Relaxed structures: GaAl5N6

In GaAl5N6, every Ga atom was replaced by Sc or In. Each began in the structure of GaAl5N6, and the atoms and the lattice relaxed within its symmetry.

ScAl5N6 (P31m), relaxed in LDA (Quantum ESPRESSO):
{"group": "P31m", "cell": {"a": 5.484, "c": 4.958}, "sites": [["Al", "2b", "1/3", "2/3", 0.0018], ["Al", "3c", 0, 0.6585, 0.5013], ["N", "1a", 0, 0, 0.5865], ["N", "2b", "1/3", "2/3", 0.6208], ["N", "3c", 0, 0.6391, 0.1223], ["Sc", "1a", 0, 0, 0.0175]]}

InAl5N6 (P31m), relaxed in LDA (Quantum ESPRESSO):
{"group": "P31m", "cell": {"a": 5.463, "c": 5.075}, "sites": [["Al", "2b", "1/3", "2/3", 0.0004], ["Al", "3c", 0, 0.6578, 0.4991], ["In", "1a", 0, 0, 0.0034], ["N", "1a", 0, 0, 0.579], ["N", "2b", "1/3", "2/3", 0.6262], ["N", "3c", 0, 0.6329, 0.1291]]}

InAl5N6 (P31m), held on the lattice of GaAl5N6, relaxed in r2SCAN (VASP):
{"group": "P31m", "cell": {"a": 5.4, "c": 5.018}, "sites": [["Al", "2b", "1/3", "2/3", 0.0002], ["Al", "3c", 0, 0.657, 0.4992], ["In", "1a", 0, 0, 0.0042], ["N", "1a", 0, 0, 0.5755], ["N", "2b", "1/3", "2/3", 0.6267], ["N", "3c", 0, 0.6299, 0.1297]]}

InAl5N6 (P31m), held on the lattice of GaAl5N6, relaxed in PBEsol (VASP):
{"group": "P31m", "cell": {"a": 5.409, "c": 5.025}, "sites": [["Al", "2b", "1/3", "2/3", 0.9999], ["Al", "3c", 0, 0.6574, 0.4996], ["In", "1a", 0, 0, 0.0034], ["N", "1a", 0, 0, 0.5767], ["N", "2b", "1/3", "2/3", 0.6264], ["N", "3c", 0, 0.6314, 0.1295]]}

InAl5N6 (P31m), held on the lattice of GaAl5N6, relaxed in LDA (Quantum ESPRESSO):
{"group": "P31m", "cell": {"a": 5.371, "c": 4.992}, "sites": [["Al", "2b", "1/3", "2/3", 0.9999], ["Al", "3c", 0, 0.6576, 0.4995], ["In", "1a", 0, 0, 0.0029], ["N", "1a", 0, 0, 0.5779], ["N", "2b", "1/3", "2/3", 0.6263], ["N", "3c", 0, 0.6326, 0.1293]]}
